Relaxed structures: RuAl

The crystal structure of RuAl was changed from P213 to CsCl type or CuPt type. The composition was held, and the atoms and the lattice relaxed within each structure's symmetry.

RuAl (R-3m), unstable to distortion according to a learned potential, relaxed in LDA (GPAW):
{"group": "R-3m", "cell": {"a": 2.827, "c": 11.695}, "sites": [["Al", "3a", 0, 0, 0], ["Ru", "3b", 0, 0, 0.5]]}
